Computed properties of In2Ga2AlN5 (C222)

In2Ga2AlN5 was modelled from In2Ga2AlN5 (Imm2; itself made from InN by substitution) by rearranging the Al and Ga atoms into a pattern of space group C222.

Structure relaxed by PBE in the program VASP. Also run on that structure: the hybrid HSE06@PBE (GPAW). Relaxed separately: the machine-learned potential PET-OMAD-S.

Computing times, on virtual CPUs of a shared server
Method | k-points | One run
PBE (VASP) | 5×5×5 | not given
r2SCAN (VASP) | 5×5×5 | not given
HSE06@PBE (GPAW) | 3×3×3 | 22 min on 6 CPUs
PET-OMAD-S | n/a | under 1 s on 1 CPU
One run is the wall time to compute the 20-atom cell from scratch, at fixed geometry with those k-points, plus any analysis of its bands, orbitals and charges, which differs between methods.

The crystal is orthorhombic (C222). Its primitive cell in fractional coordinates:
a, b, c = 4.7, 4.7, 12.101 Å; α, β, γ = 90°, 101.2°, 90°
N 0.3985 0.2513 0.2969
N 0.8985 0.7487 0.2969
N 0.0074 0.2429 0.528
N 0.5206 0.7571 0.528
N 0.6073 0.2447 0.7039
N 0.0966 0.7553 0.7039
N 0.1896 0.2447 0.8899
N 0.7003 0.7553 0.8899
N 0.7895 0.2429 0.0658
N 0.2763 0.7571 0.0658
Al 0.9892 0 0.9783
Al 0.8078 0 0.6155
Ga 0.4893 0.5 0.9785
Ga 0.3077 0.5 0.6153
Ga 0.8985 0.5 0.7969
Ga 0.3985 0 0.7969
In 0.5912 0 0.1824
In 0.0909 0.5 0.1818
In 0.706 0.5 0.412
In 0.2057 0 0.4115

Band gap (eV): PBE gives 0.68, HSE06@PBE gives 1.65
Formation energy (eV/atom): PBE gives −0.372, PET-OMAD-S gives −0.498
Volume per atom (Å³): PBE gives 13.11, PET-OMAD-S gives 12.72
Bulk modulus (GPa): PET-OMAD-S gives 161

In PBE the gap is direct in this ordered cell; the valence edge is mainly N p; the conduction edge is mainly N s and In s. The tight-binding model GFN1-xTB disagrees on the bulk modulus, giving 90 GPa.

At 0 K, PET-OMAD-S finds no imaginary vibration in a supercell of 80 atoms.